Relaxed structures: FeGa2Si

Biaxial strain was applied to FeGa2Si in the (0001) plane. Positive strain is tensile. Indices refer to the conventional cell of the ordered crystal (P63/mmc). The atoms and the rest of the lattice relaxed, so that the only stress is the imposed one.

FeGa2Si (P63/mmc), relaxed in r2SCAN (our DFT code):
{"group": "P6_3/mmc", "cell": {"a": 3.974, "c": 7.87}, "sites": [["Fe", "2c", "1/3", "2/3", 0.25], ["Ga", "4f", "1/3", "2/3", 0.5784], ["Si", "2b", 0, 0, 0.25]]}

FeGa2Si (P63/mmc), relaxed in LDA (VASP):
{"group": "P6_3/mmc", "cell": {"a": 3.951, "c": 7.756}, "sites": [["Fe", "2c", "1/3", "2/3", 0.25], ["Ga", "4f", "1/3", "2/3", 0.5771], ["Si", "2b", 0, 0, 0.25]]}

FeGa2Si (P63/mmc), relaxed in vdW-DF3-opt1 (Quantum ESPRESSO):
{"group": "P6_3/mmc", "cell": {"a": 3.994, "c": 7.885}, "sites": [["Fe", "2c", "1/3", "2/3", 0.25], ["Ga", "4f", "1/3", "2/3", 0.5767], ["Si", "2b", 0, 0, 0.25]]}

FeGa2Si (P63/mmc), relaxed in r2SCAN+rVV10+SOC (our DFT code):
{"group": "P6_3/mmc", "cell": {"a": 3.966, "c": 7.835}, "sites": [["Fe", "2c", "1/3", "2/3", 0.25], ["Ga", "4f", "1/3", "2/3", 0.5782], ["Si", "2b", 0, 0, 0.25]]}

FeGa2Si (P63/mmc), relaxed in HISS (our DFT code):
{"group": "P6_3/mmc", "cell": {"a": 3.918, "c": 7.789}, "sites": [["Fe", "2c", "1/3", "2/3", 0.25], ["Ga", "4f", "1/3", "2/3", 0.5786], ["Si", "2b", 0, 0, 0.25]]}

FeGa2Si (P63/mmc), relaxed in WC (SIESTA):
{"group": "P6_3/mmc", "cell": {"a": 3.996, "c": 7.874}, "sites": [["Fe", "2c", "1/3", "2/3", 0.25], ["Ga", "4f", "1/3", "2/3", 0.5771], ["Si", "2b", 0, 0, 0.25]]}

FeGa2Si (P63/mmc), -1.2% biaxial strain in the (0001) plane, relaxed in r2SCAN (our DFT code):
{"group": "P6_3/mmc", "cell": {"a": 3.926, "c": 7.922}, "sites": [["Fe", "2c", "1/3", "2/3", 0.25], ["Ga", "4f", "1/3", "2/3", 0.5788], ["Si", "2b", 0, 0, 0.25]]}

FeGa2Si (P63/mmc), -1.2% biaxial strain in the (0001) plane, relaxed in PBEsol (our DFT code):
{"group": "P6_3/mmc", "cell": {"a": 3.933, "c": 7.886}, "sites": [["Fe", "2c", "1/3", "2/3", 0.25], ["Ga", "4f", "1/3", "2/3", 0.5777], ["Si", "2b", 0, 0, 0.25]]}

FeGa2Si (P63/mmc), -1.2% biaxial strain in the (0001) plane, relaxed in vdW-DF3-opt1 (Quantum ESPRESSO):
{"group": "P6_3/mmc", "cell": {"a": 3.946, "c": 7.947}, "sites": [["Fe", "2c", "1/3", "2/3", 0.25], ["Ga", "4f", "1/3", "2/3", 0.577], ["Si", "2b", 0, 0, 0.25]]}

FeGa2Si (P63/mmc), -1.2% biaxial strain in the (0001) plane, relaxed in r2SCAN+rVV10+SOC (our DFT code):
{"group": "P6_3/mmc", "cell": {"a": 3.918, "c": 7.885}, "sites": [["Fe", "2c", "1/3", "2/3", 0.25], ["Ga", "4f", "1/3", "2/3", 0.5787], ["Si", "2b", 0, 0, 0.25]]}

FeGa2Si (P63/mmc), -1.2% biaxial strain in the (0001) plane, relaxed in HSE06 (our DFT code):
{"group": "P6_3/mmc", "cell": {"a": 3.907, "c": 7.903}, "sites": [["Fe", "2c", "1/3", "2/3", 0.25], ["Ga", "4f", "1/3", "2/3", 0.5787], ["Si", "2b", 0, 0, 0.25]]}

FeGa2Si (P63/mmc), -1.2% biaxial strain in the (0001) plane, relaxed in HISS (our DFT code):
{"group": "P6_3/mmc", "cell": {"a": 3.871, "c": 7.836}, "sites": [["Fe", "2c", "1/3", "2/3", 0.25], ["Ga", "4f", "1/3", "2/3", 0.5791], ["Si", "2b", 0, 0, 0.25]]}

FeGa2Si (P63/mmc), -1.2% biaxial strain in the (0001) plane, relaxed in WC (SIESTA):
{"group": "P6_3/mmc", "cell": {"a": 3.948, "c": 7.932}, "sites": [["Fe", "2c", "1/3", "2/3", 0.25], ["Ga", "4f", "1/3", "2/3", 0.5775], ["Si", "2b", 0, 0, 0.25]]}

FeGa2Si (P63/mmc), -2.4% biaxial strain in the (0001) plane, relaxed in r2SCAN (our DFT code):
{"group": "P6_3/mmc", "cell": {"a": 3.879, "c": 7.979}, "sites": [["Fe", "2c", "1/3", "2/3", 0.25], ["Ga", "4f", "1/3", "2/3", 0.5793], ["Si", "2b", 0, 0, 0.25]]}

FeGa2Si (P63/mmc), -2.4% biaxial strain in the (0001) plane, relaxed in PBEsol (our DFT code):
{"group": "P6_3/mmc", "cell": {"a": 3.885, "c": 7.948}, "sites": [["Fe", "2c", "1/3", "2/3", 0.25], ["Ga", "4f", "1/3", "2/3", 0.5782], ["Si", "2b", 0, 0, 0.25]]}

FeGa2Si (P63/mmc), -2.4% biaxial strain in the (0001) plane, relaxed in vdW-DF3-opt1 (Quantum ESPRESSO):
{"group": "P6_3/mmc", "cell": {"a": 3.898, "c": 8.015}, "sites": [["Fe", "2c", "1/3", "2/3", 0.25], ["Ga", "4f", "1/3", "2/3", 0.5776], ["Si", "2b", 0, 0, 0.25]]}

FeGa2Si (P63/mmc), -2.4% biaxial strain in the (0001) plane, relaxed in r2SCAN+rVV10+SOC (our DFT code):
{"group": "P6_3/mmc", "cell": {"a": 3.871, "c": 7.94}, "sites": [["Fe", "2c", "1/3", "2/3", 0.25], ["Ga", "4f", "1/3", "2/3", 0.5791], ["Si", "2b", 0, 0, 0.25]]}

FeGa2Si (P63/mmc), -2.4% biaxial strain in the (0001) plane, relaxed in HSE06 (our DFT code):
{"group": "P6_3/mmc", "cell": {"a": 3.859, "c": 7.96}, "sites": [["Fe", "2c", "1/3", "2/3", 0.25], ["Ga", "4f", "1/3", "2/3", 0.5793], ["Si", "2b", 0, 0, 0.25]]}

FeGa2Si (P63/mmc), -2.4% biaxial strain in the (0001) plane, relaxed in HISS (our DFT code):
{"group": "P6_3/mmc", "cell": {"a": 3.824, "c": 7.889}, "sites": [["Fe", "2c", "1/3", "2/3", 0.25], ["Ga", "4f", "1/3", "2/3", 0.5795], ["Si", "2b", 0, 0, 0.25]]}

FeGa2Si (P63/mmc), -2.4% biaxial strain in the (0001) plane, relaxed in WC (SIESTA):
{"group": "P6_3/mmc", "cell": {"a": 3.9, "c": 7.989}, "sites": [["Fe", "2c", "1/3", "2/3", 0.25], ["Ga", "4f", "1/3", "2/3", 0.5778], ["Si", "2b", 0, 0, 0.25]]}

FeGa2Si (P63/mmc), -3.6% biaxial strain in the (0001) plane, relaxed in r2SCAN (our DFT code):
{"group": "P6_3/mmc", "cell": {"a": 3.831, "c": 8.042}, "sites": [["Fe", "2c", "1/3", "2/3", 0.25], ["Ga", "4f", "1/3", "2/3", 0.5797], ["Si", "2b", 0, 0, 0.25]]}

FeGa2Si (P63/mmc), -3.6% biaxial strain in the (0001) plane, relaxed in PBEsol (our DFT code):
{"group": "P6_3/mmc", "cell": {"a": 3.837, "c": 8.011}, "sites": [["Fe", "2c", "1/3", "2/3", 0.25], ["Ga", "4f", "1/3", "2/3", 0.5786], ["Si", "2b", 0, 0, 0.25]]}

FeGa2Si (P63/mmc), -3.6% biaxial strain in the (0001) plane, relaxed in LDA (VASP):
{"group": "P6_3/mmc", "cell": {"a": 3.808, "c": 7.937}, "sites": [["Fe", "2c", "1/3", "2/3", 0.25], ["Ga", "4f", "1/3", "2/3", 0.5781], ["Si", "2b", 0, 0, 0.25]]}

FeGa2Si (P63/mmc), -3.6% biaxial strain in the (0001) plane, relaxed in vdW-DF3-opt1 (Quantum ESPRESSO):
{"group": "P6_3/mmc", "cell": {"a": 3.85, "c": 8.089}, "sites": [["Fe", "2c", "1/3", "2/3", 0.25], ["Ga", "4f", "1/3", "2/3", 0.5781], ["Si", "2b", 0, 0, 0.25]]}

FeGa2Si (P63/mmc), -3.6% biaxial strain in the (0001) plane, relaxed in r2SCAN+rVV10+SOC (our DFT code):
{"group": "P6_3/mmc", "cell": {"a": 3.823, "c": 8.001}, "sites": [["Fe", "2c", "1/3", "2/3", 0.25], ["Ga", "4f", "1/3", "2/3", 0.5795], ["Si", "2b", 0, 0, 0.25]]}

FeGa2Si (P63/mmc), -3.6% biaxial strain in the (0001) plane, relaxed in HSE06 (our DFT code):
{"group": "P6_3/mmc", "cell": {"a": 3.812, "c": 8.021}, "sites": [["Fe", "2c", "1/3", "2/3", 0.25], ["Ga", "4f", "1/3", "2/3", 0.5798], ["Si", "2b", 0, 0, 0.25]]}

FeGa2Si (P63/mmc), -3.6% biaxial strain in the (0001) plane, relaxed in HISS (our DFT code):
{"group": "P6_3/mmc", "cell": {"a": 3.777, "c": 7.951}, "sites": [["Fe", "2c", "1/3", "2/3", 0.25], ["Ga", "4f", "1/3", "2/3", 0.58], ["Si", "2b", 0, 0, 0.25]]}

FeGa2Si (P63/mmc), -3.6% biaxial strain in the (0001) plane, relaxed in WC (SIESTA):
{"group": "P6_3/mmc", "cell": {"a": 3.852, "c": 8.06}, "sites": [["Fe", "2c", "1/3", "2/3", 0.25], ["Ga", "4f", "1/3", "2/3", 0.5782], ["Si", "2b", 0, 0, 0.25]]}

FeGa2Si (P63/mmc), -3.6% biaxial strain in the (0001) plane, other dimensions held, relaxed in r2SCAN (our DFT code):
{"group": "P6_3/mmc", "cell": {"a": 3.831, "c": 7.87}, "sites": [["Fe", "2c", "1/3", "2/3", 0.25], ["Ga", "4f", "1/3", "2/3", 0.5789], ["Si", "2b", 0, 0, 0.25]]}

FeGa2Si (P63/mmc), -3.6% biaxial strain in the (0001) plane, other dimensions held, relaxed in PBEsol (our DFT code):
{"group": "P6_3/mmc", "cell": {"a": 3.837, "c": 7.829}, "sites": [["Fe", "2c", "1/3", "2/3", 0.25], ["Ga", "4f", "1/3", "2/3", 0.5778], ["Si", "2b", 0, 0, 0.25]]}

FeGa2Si (P63/mmc), -3.6% biaxial strain in the (0001) plane, other dimensions held, relaxed in vdW-DF3-opt1 (Quantum ESPRESSO):
{"group": "P6_3/mmc", "cell": {"a": 3.85, "c": 7.886}, "sites": [["Fe", "2c", "1/3", "2/3", 0.25], ["Ga", "4f", "1/3", "2/3", 0.5772], ["Si", "2b", 0, 0, 0.25]]}

FeGa2Si (P63/mmc), -3.6% biaxial strain in the (0001) plane, other dimensions held, relaxed in r2SCAN+rVV10+SOC (our DFT code):
{"group": "P6_3/mmc", "cell": {"a": 3.823, "c": 7.835}, "sites": [["Fe", "2c", "1/3", "2/3", 0.25], ["Ga", "4f", "1/3", "2/3", 0.5788], ["Si", "2b", 0, 0, 0.25]]}

FeGa2Si (P63/mmc), -3.6% biaxial strain in the (0001) plane, other dimensions held, relaxed in HSE06 (our DFT code):
{"group": "P6_3/mmc", "cell": {"a": 3.812, "c": 7.852}, "sites": [["Fe", "2c", "1/3", "2/3", 0.25], ["Ga", "4f", "1/3", "2/3", 0.5788], ["Si", "2b", 0, 0, 0.25]]}

FeGa2Si (P63/mmc), -3.6% biaxial strain in the (0001) plane, other dimensions held, relaxed in HISS (our DFT code):
{"group": "P6_3/mmc", "cell": {"a": 3.777, "c": 7.789}, "sites": [["Fe", "2c", "1/3", "2/3", 0.25], ["Ga", "4f", "1/3", "2/3", 0.5791], ["Si", "2b", 0, 0, 0.25]]}

FeGa2Si (P63/mmc), -3.6% biaxial strain in the (0001) plane, other dimensions held, relaxed in WC (SIESTA):
{"group": "P6_3/mmc", "cell": {"a": 3.852, "c": 7.874}, "sites": [["Fe", "2c", "1/3", "2/3", 0.25], ["Ga", "4f", "1/3", "2/3", 0.5776], ["Si", "2b", 0, 0, 0.25]]}
